Relaxed structures from a DFT study of interstitial Zn in HfSiO4 (I41/amd)

They can include metastable forms and reference structures, such as a clean host or a free molecule. Learned potentials proposed many of the starting structures, and made any amorphous part.

A periodic cell (Hf42O168Si42Zn, charge -1, atomic moments summing to 0.8 μB), relaxed in r2SCAN:
253
Lattice="-13.1625 0 5.9708 -6.5812 -13.1625 0 3.2906 3.2906 14.927" pbc="T T T"
O -4.503 -8.224 0.334
Si -3.308 -4.977 0.738
O -6.465 -10.259 1.092
O -6.607 -12.687 1.195
O -9.875 -12.727 1.842
O -3.292 -6.183 1.827
O -3.324 -3.76 1.81
Hf -3.323 -1.706 2.149
Si -6.54 -11.418 2.216
Si -6.584 -4.932 2.237
O -1.342 -1.662 2.515
O -7.793 -8.217 2.647
O -5.4 -1.655 2.636
O -5.362 -8.226 2.655
O -7.797 -11.154 3.205
O -11.953 -11.524 3.328
O -7.804 -4.929 3.311
O -5.368 -4.944 3.317
Hf -9.883 -11.463 3.731
Si -6.58 -8.22 3.731
Hf -3.283 -4.96 3.731
Hf -9.884 -4.933 3.725
Si -6.6 -1.647 3.726
Zn -1.284 -0.303 3.797
O -9.886 -9.416 4.139
O -9.868 -6.999 4.146
O -9.887 -2.866 4.14
O -3.327 -2.909 4.144
O -3.287 -7.025 4.152
O -3.371 -0.47 4.18
O -13.155 -9.442 4.814
O -6.544 -9.415 4.839
O -13.164 -7.008 4.824
O -6.587 -6.999 4.804
O -6.588 -2.864 4.806
O -6.583 -0.433 4.81
Hf -13.162 -11.515 5.223
Hf -6.552 -11.478 5.246
Si -9.87 -8.21 5.23
Hf -13.171 -4.923 5.236
Hf -6.581 -4.936 5.217
Si -3.327 -1.718 5.237
Si -9.9 -1.649 5.22
O -17.659 -11.536 5.623
O -15.23 -11.518 5.635
O -11.09 -11.501 5.639
O -8.662 -11.428 5.644
O -2.068 -4.95 5.647
O -11.091 -4.947 5.633
O -8.655 -4.945 5.625
O -4.504 -4.949 5.642
O -15.231 -8.243 6.311
O -11.086 -8.22 6.309
O -8.651 -8.224 6.304
O -4.499 -8.225 6.311
O -8.659 -1.651 6.281
O -4.519 -1.694 6.33
O -11.102 -1.641 6.296
O -2.074 -1.648 6.28
Si -16.45 -11.524 6.71
Si -9.874 -11.498 6.721
Hf -13.159 -8.218 6.724
Hf -6.574 -8.22 6.717
Si -9.871 -4.947 6.705
Si -3.286 -4.944 6.721
Hf -6.582 -1.646 6.71
Hf -13.219 -1.643 6.793
O -13.155 -10.296 7.129
O -6.563 -6.155 7.115
O -13.183 -3.732 7.122
O -6.581 -3.726 7.128
O -6.566 0.436 7.12
O -6.575 -10.292 7.152
O -13.154 -6.152 7.151
O -0.047 0.431 7.155
O -16.457 -10.312 7.792
O -9.886 -10.295 7.814
O -9.866 -6.159 7.789
O -3.284 -6.157 7.803
O -9.856 -3.725 7.768
O -3.277 -3.723 7.797
O -9.86 0.419 7.78
O -3.284 0.431 7.783
Si -13.153 -11.513 8.205
Hf -16.451 -8.252 8.221
Hf -9.87 -8.221 8.219
Hf -3.289 -8.231 8.214
Si -13.158 -4.924 8.225
Si -6.562 -4.947 8.202
Hf -9.803 -1.657 8.173
Hf -3.303 -1.645 8.219
Si -0.013 1.647 8.224
O -11.937 -1.682 8.537
O -14.375 -8.233 8.631
O -11.943 -8.231 8.626
O -7.794 -8.22 8.624
O -5.363 -8.216 8.624
O -7.743 -1.624 8.554
O -5.349 -1.643 8.636
O -1.24 -1.655 8.652
O -18.524 -11.526 9.304
O -14.365 -11.497 9.285
O -11.941 -11.524 9.286
O -14.374 -4.952 9.303
O -7.767 -5.002 9.283
O -11.928 -4.892 9.294
O -5.346 -4.937 9.277
O 1.205 1.635 9.302
O -1.228 1.657 9.303
Hf -16.426 -11.564 9.711
Si -13.156 -8.232 9.708
Si -6.579 -8.224 9.704
Hf -9.827 -4.925 9.694
Hf -3.286 -4.937 9.707
Si -6.584 -1.646 9.694
Hf -3.298 1.646 9.708
Si -0.036 -1.656 9.75
O -16.449 -9.458 10.12
O -9.874 -9.446 10.125
O -9.869 -7.018 10.116
O -3.293 -7.011 10.122
O -9.507 -2.944 10.073
O -3.3 -2.862 10.118
O -9.68 -0.41 10.098
O -3.305 -0.428 10.118
Si -12.08 -1.825 10.156
O -13.154 -9.449 10.786
O -6.583 -9.443 10.776
O -13.146 -7.016 10.786
O -6.567 -7.015 10.791
O -6.59 -2.871 10.76
O -6.602 -0.432 10.773
O -0.046 -0.433 10.808
O -13.113 -2.905 10.856
O -12.86 -0.516 10.897
Si -10.035 -1.719 11.12
Si -16.447 -8.244 11.2
Si -9.87 -8.227 11.2
Si -3.296 -8.229 11.198
Hf -13.154 -4.938 11.221
Hf -6.582 -4.939 11.191
Si -3.325 -1.646 11.2
Hf -6.589 1.638 11.195
Hf -0.013 1.645 11.194
O -17.645 -11.545 11.622
O -15.219 -11.493 11.626
O -8.629 -4.997 11.634
O -11.064 -4.905 11.612
O -4.51 -4.928 11.599
O -2.076 -4.933 11.612
O -4.522 1.643 11.608
O -2.093 1.648 11.609
O 2.056 1.651 11.627
O -15.229 -8.234 12.278
O -11.086 -8.231 12.28
O -8.655 -8.227 12.278
O -4.511 -8.232 12.278
O -8.727 -1.676 12.255
O -4.546 -1.647 12.269
O -2.107 -1.648 12.281
O -11.058 -1.65 12.51
Hf -13.158 -8.239 12.689
Hf -6.582 -8.223 12.687
Si -9.854 -4.948 12.699
Si -3.298 -4.932 12.681
Hf -6.678 -1.652 12.661
Hf -0.023 -1.657 12.699
Si -9.854 1.639 12.704
Si -3.308 1.646 12.688
Hf -13.151 -1.671 12.797
O -13.162 -10.305 13.11
O -6.62 -10.298 13.078
O -13.148 -6.17 13.114
O -6.568 -6.157 13.109
O -6.586 -3.723 13.093
O -6.604 0.423 13.1
O -0.051 0.419 13.081
O -13.174 -3.741 13.156
O -3.302 -6.152 13.745
O -16.46 -10.295 13.773
O -9.892 -10.302 13.768
O -9.883 -6.17 13.774
O -9.85 -3.754 13.805
O -3.299 -3.719 13.764
O -9.845 0.447 13.807
O -3.314 0.428 13.764
Si -0.044 1.641 14.142
Hf -9.872 -8.23 14.185
Hf -3.286 -8.229 14.177
Si -13.159 -4.968 14.209
Si -6.58 -4.934 14.178
Hf -9.866 -1.651 14.191
Hf -3.324 -1.642 14.169
Si -6.598 1.635 14.182
O -14.379 -8.231 14.598
O -11.946 -8.234 14.601
O -7.798 -8.244 14.591
O -5.365 -8.213 14.607
O -7.797 -1.65 14.585
O -1.235 -1.672 14.588
O -5.37 -1.649 14.595
O -11.97 -1.658 14.681
O -1.254 1.638 15.231
O 1.177 1.628 15.186
O -14.378 -4.968 15.281
O -11.947 -4.959 15.289
O -7.793 -4.933 15.261
O -5.363 -4.934 15.259
O -5.381 1.635 15.261
O -7.807 1.65 15.271
Si -13.164 -8.234 15.677
Si -6.589 -8.226 15.68
Hf -9.867 -4.935 15.682
Hf -3.285 -4.915 15.656
Si -6.584 -1.646 15.666
Hf -9.882 1.638 15.689
Hf -3.322 1.643 15.675
O -16.461 -9.444 16.089
O -9.878 -9.446 16.089
O -9.865 -7.013 16.093
O -9.875 -2.87 16.11
O -3.291 -2.855 16.084
O -9.877 -0.425 16.113
O -3.3 -0.426 16.084
O -6.641 -6.994 16.741
O -6.598 -0.431 16.748
O -13.167 -9.451 16.754
O -13.165 -7.022 16.762
O -13.208 -2.877 16.788
O -6.59 -2.859 16.751
Si -9.873 -8.23 17.169
Hf -13.162 -4.95 17.186
Hf -6.581 -4.927 17.162
Si -9.887 -1.648 17.18
Hf -6.605 1.64 17.169
O -11.09 -4.939 17.596
O -8.654 -4.928 17.585
O -4.535 1.645 17.583
O -8.675 1.656 17.597
O -15.24 -8.231 18.244
O -11.09 -8.23 18.245
O -11.109 -1.651 18.253
O -8.669 -1.648 18.257
Hf -13.164 -8.239 18.659
Si -9.869 -4.931 18.667
Si -9.891 1.65 18.686
O -13.163 -6.164 19.079
O -13.162 -3.733 19.083
O -6.586 2.857 19.065
O -9.89 0.421 19.744
O -9.891 2.871 19.759
Si -13.157 -4.948 20.16
O -11.963 -1.667 20.563

A periodic cell (Hf42O168Si42Zn, charge +1, atomic moments summing to 0.8 μB), relaxed in r2SCAN:
253
Lattice="-13.1625 0 5.9708 -6.5812 -13.1625 0 3.2906 3.2906 14.927" pbc="T T T"
O -4.512 -8.225 0.329
Si -3.272 -4.997 0.734
O -6.519 -10.248 1.124
O -6.551 -12.711 1.243
O -10.146 -12.612 1.805
O -3.281 -6.202 1.82
O -3.25 -3.805 1.831
Si -6.458 -11.384 2.241
Si -6.572 -4.914 2.241
Hf -3.434 -1.792 2.237
Zn -1.653 0.001 2.234
O -7.798 -8.217 2.649
O -5.447 -1.6 2.645
O -5.367 -8.226 2.657
O -1.1 -1.915 2.678
O -7.785 -11.48 3.237
O -7.789 -4.921 3.318
O -5.354 -4.93 3.319
O -12.012 -11.468 3.352
Si -6.586 -8.221 3.734
Hf -3.281 -4.963 3.737
Hf -9.862 -4.916 3.732
Si -6.637 -1.629 3.741
Hf -10.001 -11.434 3.766
O -9.866 -6.987 4.145
O -3.292 -7.019 4.149
O -9.868 -2.855 4.145
O -3.334 -2.866 4.149
O -3.299 -0.398 4.142
O -9.885 -9.411 4.158
O 0.005 -0.436 4.744
O -6.601 -9.453 4.804
O -13.174 -9.445 4.814
O -13.159 -7.021 4.81
O -6.583 -7.01 4.817
O -6.589 -2.851 4.811
O -6.609 -0.415 4.82
Hf -13.206 -11.512 5.241
Si -9.876 -8.192 5.235
Hf -13.146 -4.974 5.208
Hf -6.574 -4.931 5.223
Si -9.848 -1.639 5.218
Si -3.284 -1.629 5.213
Hf -6.562 -11.517 5.256
O -15.261 -11.517 5.638
O -11.098 -11.492 5.642
O -8.663 -11.503 5.601
O -11.076 -4.941 5.633
O -8.645 -4.927 5.636
O -4.502 -4.945 5.638
O -2.069 -4.932 5.636
O -17.699 -11.531 5.65
O -15.24 -8.245 6.301
O -11.094 -8.213 6.307
O -8.657 -8.211 6.306
O -4.516 -8.234 6.304
O -11.064 -1.655 6.297
O -2.052 -1.653 6.277
O -8.639 -1.638 6.304
O -4.495 -1.626 6.301
Si -16.47 -11.526 6.721
Si -9.859 -11.51 6.711
Hf -13.171 -8.239 6.719
Hf -6.588 -8.219 6.721
Si -9.861 -4.935 6.716
Si -3.286 -4.934 6.717
Hf -13.084 -1.77 6.685
Hf -6.561 -1.645 6.717
O -13.171 -10.308 7.131
O -6.581 -10.31 7.125
O -13.166 -6.182 7.134
O -6.58 -6.15 7.129
O -13.113 -3.779 7.098
O -6.568 -3.718 7.128
O -6.577 0.429 7.132
O -0.001 0.429 7.113
O -16.462 -10.312 7.8
O -9.858 -10.296 7.788
O -9.864 -6.151 7.795
O -3.289 -6.149 7.798
O -9.857 -3.718 7.796
O -3.285 -3.714 7.793
O -9.877 0.423 7.802
O -3.271 0.43 7.779
Si -13.149 -11.521 8.213
Hf -16.454 -8.246 8.213
Hf -9.879 -8.221 8.209
Hf -3.302 -8.221 8.212
Si -13.151 -4.972 8.215
Si -6.576 -4.934 8.208
Hf -9.818 -1.651 8.213
Hf -3.278 -1.644 8.201
Si 0.003 1.638 8.212
O -14.383 -8.244 8.625
O -11.951 -8.24 8.623
O -7.803 -8.231 8.622
O -5.375 -8.229 8.621
O -11.872 -1.674 8.616
O -7.768 -1.643 8.623
O -5.344 -1.64 8.621
O -1.205 -1.641 8.616
O -14.363 -11.521 9.294
O -11.932 -11.518 9.285
O -18.484 -11.446 9.33
O -14.364 -4.948 9.296
O -11.934 -4.948 9.289
O -7.791 -4.934 9.289
O -5.362 -4.934 9.288
O -1.213 1.64 9.288
O 1.218 1.638 9.29
Hf -16.406 -11.52 9.722
Hf -9.865 -11.514 9.697
Si -13.166 -8.241 9.703
Si -6.589 -8.228 9.702
Hf -9.862 -4.936 9.702
Hf -3.291 -4.926 9.702
Si -13.051 -1.732 9.727
Si -6.554 -1.642 9.706
Si 0.007 -1.644 9.703
O -16.447 -9.451 10.124
O -9.884 -9.444 10.107
O -9.882 -7.01 10.107
O -3.313 -7.003 10.122
O -9.85 -2.861 10.124
O -3.278 -2.852 10.11
O -9.847 -0.428 10.12
O -3.278 -0.422 10.107
O -13.166 -9.453 10.785
O -6.586 -9.443 10.786
O -13.165 -7.024 10.783
O -6.584 -7.012 10.784
O -13.05 -2.891 10.845
O -6.566 -2.858 10.78
O -6.563 -0.424 10.783
O 0.007 -0.426 10.781
Si -16.459 -8.233 11.2
Si -9.889 -8.227 11.184
Si -3.316 -8.22 11.195
Hf -13.151 -4.964 11.21
Hf -6.577 -4.928 11.192
Si -9.852 -1.643 11.202
Si -3.279 -1.636 11.191
Hf -6.566 1.645 11.202
Hf -0.002 1.644 11.202
O -17.662 -11.528 11.626
O -15.228 -11.515 11.616
O -11.081 -4.946 11.607
O -8.649 -4.937 11.61
O -4.507 -4.915 11.6
O -2.075 -4.924 11.606
O -4.5 1.654 11.607
O -2.069 1.654 11.608
O 2.068 1.659 11.624
O -15.245 -8.227 12.28
O -11.1 -8.224 12.272
O -8.67 -8.228 12.254
O -4.523 -8.227 12.296
O -11.073 -1.621 12.278
O -8.639 -1.641 12.282
O -4.495 -1.635 12.272
O -2.065 -1.631 12.274
Hf -13.177 -8.232 12.688
Hf -6.613 -8.216 12.674
Si -9.867 -4.93 12.686
Si -3.294 -4.917 12.679
Hf -13.146 -1.667 12.702
Hf -6.568 -1.639 12.686
Hf 0.008 -1.648 12.685
Si -9.86 1.647 12.701
Si -3.285 1.657 12.687
O -13.166 -10.297 13.102
O -6.59 -10.286 13.127
O -13.164 -6.157 13.103
O -6.561 -6.142 13.1
O -13.164 -3.727 13.122
O -6.575 -3.707 13.094
O -6.578 0.435 13.101
O 0.013 0.432 13.098
O -16.453 -10.297 13.775
O -9.867 -10.29 13.768
O -9.882 -6.143 13.768
O -3.308 -6.139 13.752
O -9.875 -3.711 13.762
O -3.287 -3.704 13.765
O -9.86 0.433 13.779
O -3.295 0.441 13.766
Hf -9.908 -8.211 14.166
Hf -3.307 -8.2 14.153
Si -13.164 -4.945 14.192
Si -6.577 -4.918 14.175
Hf -9.858 -1.64 14.182
Hf -3.28 -1.624 14.175
Si -6.589 1.65 14.18
Si 0.013 1.642 14.188
O -7.836 -8.119 14.533
O -14.398 -8.224 14.594
O -11.967 -8.22 14.595
O -1.204 -1.661 14.59
O -11.94 -1.64 14.592
O -7.789 -1.634 14.593
O -5.353 -1.629 14.591
O -5.382 -8.219 14.665
O -14.382 -4.945 15.267
O -11.947 -4.942 15.268
O -7.797 -4.911 15.252
O -5.362 -4.912 15.257
O -1.222 1.603 15.254
O 1.244 1.623 15.26
O -7.805 1.652 15.261
O -5.374 1.657 15.259
Si -13.185 -8.22 15.674
Si -6.678 -8.111 15.652
Hf -9.874 -4.925 15.67
Hf -3.288 -4.88 15.66
Si -6.572 -1.621 15.668
Hf -9.874 1.65 15.679
Hf -3.317 1.662 15.67
O -16.476 -9.439 16.093
O -9.891 -9.424 16.08
O -9.886 -6.996 16.088
O -9.868 -2.855 16.081
O -3.281 -2.837 16.085
O -9.866 -0.421 16.092
O -3.283 -0.408 16.088
O -13.19 -9.435 16.754
O -13.185 -7.008 16.756
O -6.618 -6.931 16.762
O -13.159 -2.86 16.752
O -6.57 -2.833 16.751
O -6.583 -0.41 16.75
Si -9.915 -8.212 17.162
Hf -13.165 -4.936 17.169
Hf -6.584 -4.879 17.165
Si -9.864 -1.642 17.163
Hf -6.599 1.657 17.164
O -11.092 -4.937 17.579
O -8.656 -4.926 17.579
O -8.664 1.665 17.587
O -4.555 1.659 17.587
O -11.127 -8.226 18.242
O -8.648 -1.65 18.244
O -11.079 -1.647 18.244
O -15.266 -8.222 18.253
Hf -13.185 -8.223 18.655
Si -9.875 -4.943 18.655
Si -9.876 1.661 18.668
O -13.178 -6.159 19.073
O -13.159 -3.724 19.069
O -6.59 2.873 19.077
O -9.849 0.422 19.734
O -9.871 2.859 19.776
Si -13.166 -4.94 20.15
O -11.929 -1.678 20.554

A periodic cell (Hf42O168Si42Zn, charge +2), relaxed in r2SCAN:
253
Lattice="-13.1625 0 5.9708 -6.5812 -13.1625 0 3.2906 3.2906 14.927" pbc="T T T"
O -4.506 -8.223 0.333
Si -3.291 -5.002 0.728
O -6.509 -10.266 1.105
O -6.64 -12.749 1.304
O -3.283 -6.187 1.833
O -3.315 -3.78 1.809
O -9.785 -12.752 1.86
Si -6.48 -11.403 2.223
Si -6.578 -4.921 2.24
Hf -3.428 -1.803 2.173
O -5.392 -1.638 2.648
O -7.801 -8.232 2.656
O -5.367 -8.223 2.655
O -1.174 -1.83 2.682
Zn -1.55 -0.015 3.131
O -11.986 -11.516 3.321
O -7.768 -11.324 3.288
O -7.794 -4.916 3.318
O -5.358 -4.933 3.317
Si -6.582 -8.206 3.734
Hf -3.291 -4.981 3.748
Hf -9.867 -4.909 3.732
Si -6.613 -1.639 3.736
Hf -10.026 -11.339 3.786
O -9.865 -6.969 4.143
O -3.327 -2.859 4.116
O -9.868 -2.849 4.144
O -9.9 -9.373 4.161
O -3.288 -7.025 4.153
O -3.235 -0.407 4.15
O -0.06 -0.425 4.652
O -13.155 -9.451 4.81
O -6.571 -9.418 4.83
O -13.16 -7.017 4.815
O -6.584 -6.995 4.814
O -6.58 -2.853 4.81
O -6.583 -0.417 4.804
Hf -13.214 -11.512 5.246
Si -9.874 -8.154 5.247
Hf -13.155 -4.956 5.218
Hf -6.582 -4.928 5.225
Si -3.28 -1.666 5.223
Si -9.858 -1.634 5.22
Hf -6.529 -11.444 5.27
O -15.258 -11.522 5.641
O -11.098 -11.476 5.643
O -8.663 -11.495 5.597
O -11.086 -4.929 5.642
O -8.651 -4.924 5.639
O -4.5 -4.938 5.635
O -2.071 -4.935 5.636
O -17.696 -11.548 5.653
O -15.236 -8.243 6.304
O -11.09 -8.196 6.315
O -8.65 -8.202 6.307
O -4.508 -8.231 6.31
O -2.045 -1.675 6.274
O -11.077 -1.637 6.295
O -8.643 -1.637 6.302
O -4.496 -1.628 6.288
Si -16.469 -11.531 6.722
Si -9.857 -11.508 6.715
Hf -13.166 -8.23 6.722
Hf -6.576 -8.199 6.733
Si -9.866 -4.932 6.72
Si -3.287 -4.937 6.721
Hf -13.121 -1.697 6.678
Hf -6.571 -1.646 6.716
O -13.172 -10.306 7.13
O -6.573 -10.308 7.131
O -13.168 -6.164 7.132
O -6.577 -6.142 7.131
O -13.154 -3.737 7.12
O -6.571 -3.713 7.129
O -6.577 0.43 7.124
O 0 0.427 7.089
O -16.459 -10.314 7.799
O -9.853 -10.295 7.793
O -3.288 -6.151 7.799
O -9.867 -6.148 7.802
O -9.859 -3.717 7.799
O -3.286 -3.712 7.791
O -9.879 0.42 7.805
O -3.273 0.425 7.772
Si -13.15 -11.521 8.211
Hf -16.45 -8.249 8.214
Hf -9.871 -8.218 8.222
Hf -3.289 -8.225 8.212
Si -13.161 -4.953 8.212
Si -6.577 -4.927 8.213
Hf -9.822 -1.656 8.208
Hf -3.286 -1.647 8.215
Si 0.004 1.625 8.206
O -14.379 -8.242 8.625
O -11.945 -8.241 8.626
O -7.794 -8.228 8.623
O -5.366 -8.226 8.625
O -11.897 -1.727 8.596
O -7.775 -1.646 8.622
O -5.351 -1.642 8.616
O -1.205 -1.644 8.618
O -18.495 -11.451 9.318
O -14.364 -11.527 9.291
O -11.93 -11.522 9.281
O -14.379 -4.929 9.291
O -11.946 -4.945 9.293
O -7.794 -4.933 9.291
O -5.362 -4.933 9.29
O -1.213 1.627 9.28
O 1.218 1.626 9.284
Hf -16.41 -11.523 9.713
Hf -9.865 -11.514 9.701
Si -13.161 -8.248 9.703
Si -6.581 -8.23 9.708
Hf -9.864 -4.94 9.707
Hf -3.291 -4.933 9.703
Si -13.038 -1.789 9.715
Si -6.56 -1.649 9.705
Si 0.005 -1.649 9.711
O -16.447 -9.454 10.123
O -9.862 -9.445 10.12
O -9.867 -7.014 10.12
O -3.298 -7.007 10.117
O -9.864 -2.864 10.123
O -3.283 -2.854 10.108
O -9.869 -0.434 10.114
O -3.282 -0.426 10.105
O -13.159 -9.459 10.785
O -6.583 -9.449 10.787
O -13.164 -7.031 10.783
O -6.582 -7.016 10.791
O -13.075 -2.908 10.844
O -6.572 -2.864 10.782
O -6.568 -0.432 10.781
O 0.005 -0.431 10.785
Si -16.451 -8.241 11.205
Si -9.869 -8.229 11.202
Si -3.304 -8.224 11.189
Hf -13.15 -4.99 11.216
Hf -6.581 -4.938 11.194
Si -9.865 -1.646 11.2
Si -3.285 -1.64 11.191
Hf -6.567 1.636 11.199
Hf 0.001 1.641 11.194
O -17.655 -11.526 11.623
O -15.226 -11.525 11.61
O -11.084 -4.954 11.614
O -8.651 -4.937 11.611
O -4.51 -4.925 11.601
O -2.075 -4.924 11.605
O -4.499 1.646 11.603
O -2.065 1.649 11.61
O 2.07 1.659 11.616
O -15.235 -8.236 12.281
O -11.086 -8.23 12.281
O -8.655 -8.229 12.289
O -4.514 -8.229 12.282
O -11.101 -1.619 12.262
O -8.656 -1.647 12.282
O -4.502 -1.641 12.271
O -2.071 -1.637 12.272
Hf -13.162 -8.245 12.692
Hf -6.589 -8.226 12.692
Si -9.866 -4.939 12.692
Si -3.293 -4.922 12.677
Hf -13.152 -1.683 12.732
Hf 0.003 -1.658 12.683
Hf -6.576 -1.65 12.685
Si -9.851 1.641 12.7
Si -3.286 1.65 12.683
O -13.165 -10.309 13.102
O -6.569 -10.3 13.118
O -13.161 -6.167 13.105
O -6.584 -6.161 13.111
O -13.163 -3.736 13.127
O -6.575 -3.722 13.1
O -6.584 0.423 13.1
O 0.01 0.421 13.104
O -3.298 -6.142 13.749
O -16.448 -10.303 13.773
O -9.873 -10.302 13.772
O -9.859 -6.152 13.776
O -9.879 -3.717 13.767
O -3.293 -3.712 13.766
O -9.862 0.425 13.775
O -3.296 0.434 13.765
Hf -3.298 -8.198 14.147
Hf -9.877 -8.222 14.184
Si -13.162 -4.958 14.195
Si -6.581 -4.936 14.18
Hf -9.859 -1.645 14.187
Hf -3.292 -1.637 14.171
Si -6.596 1.638 14.178
Si 0.012 1.636 14.178
O -7.792 -8.265 14.625
O -14.381 -8.231 14.593
O -11.946 -8.233 14.598
O -5.348 -8.203 14.626
O -1.217 -1.677 14.585
O -11.946 -1.647 14.592
O -7.794 -1.642 14.593
O -5.36 -1.635 14.591
O -14.38 -4.951 15.268
O -11.944 -4.952 15.269
O -7.794 -4.924 15.264
O -5.366 -4.939 15.266
O -7.806 1.643 15.264
O -5.38 1.644 15.257
O -1.225 1.618 15.255
O 1.204 1.62 15.295
Si -13.168 -8.228 15.673
Si -6.571 -8.224 15.691
Hf -9.874 -4.93 15.676
Hf -3.284 -4.894 15.658
Si -6.577 -1.629 15.668
Hf -9.873 1.646 15.676
Hf -3.339 1.647 15.652
O -16.464 -9.443 16.087
O -9.885 -9.449 16.095
O -9.881 -7.009 16.089
O -9.87 -2.858 16.087
O -3.293 -2.846 16.087
O -9.871 -0.426 16.091
O -3.28 -0.414 16.086
O -6.574 -2.844 16.748
O -13.174 -9.442 16.754
O -13.172 -7.016 16.757
O -6.633 -7.009 16.779
O -13.16 -2.867 16.754
O -6.584 -0.416 16.751
Hf -6.585 -4.886 17.149
Si -9.916 -8.224 17.159
Hf -13.163 -4.944 17.17
Si -9.868 -1.643 17.169
Hf -6.597 1.653 17.167
O -11.087 -4.942 17.582
O -8.651 -4.931 17.581
O -8.661 1.664 17.591
O -4.523 1.651 17.574
O -15.255 -8.228 18.249
O -8.652 -1.641 18.25
O -11.113 -8.224 18.252
O -11.083 -1.647 18.25
Hf -13.182 -8.227 18.653
Si -9.871 -4.939 18.659
Si -9.878 1.661 18.664
O -13.176 -6.163 19.077
O -13.157 -3.729 19.07
O -6.579 2.872 19.071
O -9.871 0.436 19.742
O -9.883 2.863 19.776
Si -13.162 -4.944 20.152
O -11.94 -1.67 20.564

A periodic cell (Hf16O64Si16Zn, charge +1, atomic moments summing to 0.8 μB), relaxed in r2SCAN:
97
Lattice="6.5812 -6.5812 5.9708 6.5812 6.5812 5.9708 -6.5812 -6.5812 5.9708" pbc="T T T"
O 1.25 -1.738 2.608
O -1.203 -1.702 2.726
Si 0.12 -1.789 3.727
Hf 3.303 1.625 3.728
O 3.278 -2.887 4.146
O 3.27 -0.453 4.138
O 0.028 -0.46 4.72
O 0.066 -2.916 4.85
Hf -0.006 -4.98 5.226
Si 3.271 -1.667 5.219
O -4.516 -4.97 5.636
O -2.078 -4.953 5.633
O 2.067 -4.974 5.627
O 4.508 -4.953 5.649
O 2.08 1.629 5.643
O 4.51 1.614 5.636
O 4.484 -1.673 6.303
O 2.045 -1.643 6.292
Si -3.295 -4.958 6.713
Si 3.278 -4.97 6.714
Hf -0.016 -1.675 6.746
Hf 6.555 -1.645 6.713
Si 3.3 1.61 6.711
Hf 6.587 4.921 6.68
O -0.02 -6.17 7.122
O -0.028 -3.735 7.144
O 6.647 -3.712 7.062
O 6.585 0.424 7.123
O 6.552 2.864 7.131
O 6.566 -6.167 7.194
O -3.301 -6.177 7.789
O 3.257 -6.194 7.791
O -3.273 -3.738 7.791
O 3.229 -3.733 7.776
O 3.295 0.402 7.788
O 3.281 2.831 7.78
Hf 3.169 -8.309 8.168
Hf -3.271 -8.249 8.192
Si -0.05 -4.959 8.204
Si 6.663 -4.869 8.179
Hf 3.282 -1.653 8.2
Si 6.578 1.638 8.204
O 1.162 -8.272 8.583
O -1.237 -8.222 8.618
O 1.203 -1.654 8.622
O 5.359 -1.658 8.608
O 7.792 -1.654 8.643
O -1.227 -1.647 8.603
O -1.252 -4.969 9.286
O 1.137 -4.977 9.299
O 7.842 -4.914 9.289
O 5.456 -4.689 9.259
O 5.362 1.641 9.284
O 7.797 1.638 9.278
Si -0.029 -8.24 9.699
Zn 4.929 -6.608 9.696
Hf 3.15 -4.824 9.699
Si -0.018 -1.653 9.697
Si 6.567 -1.642 9.695
Hf 3.285 1.609 9.697
Hf 9.864 1.626 9.692
O 3.252 -9.507 10.102
O 2.993 -7.118 10.147
O 9.886 -2.878 10.119
O 3.312 -2.812 10.096
O 3.291 -0.418 10.109
O 9.876 -0.447 10.118
O -0.022 -9.463 10.753
O -0.011 -7.032 10.786
O -0.026 -2.874 10.771
O 6.594 -2.833 10.81
O -0.021 -0.445 10.791
O 6.555 -0.434 10.776
Hf -0.004 -11.522 11.173
Si 3.195 -8.33 11.216
Hf -0.017 -4.952 11.199
Hf 6.637 -4.84 11.228
Si 9.879 -1.662 11.196
Si 3.286 -1.623 11.189
O 4.522 -4.952 11.6
O 2.06 -4.891 11.619
O 4.495 -8.23 12.199
O 2.062 -1.648 12.249
O 2.039 -8.337 12.335
O 8.641 -1.676 12.264
O 11.075 -1.664 12.304
O 4.499 -1.646 12.27
Si 3.299 -4.953 12.68
Hf 6.553 -1.646 12.682
O 6.58 -6.166 13.063
O 6.579 -3.733 13.101
O 3.271 -6.184 13.744
O 3.316 -3.739 13.762
Hf 3.268 -8.249 14.189
Si 6.572 -4.969 14.171
O 5.356 -4.972 15.249
O 7.79 -4.969 15.245
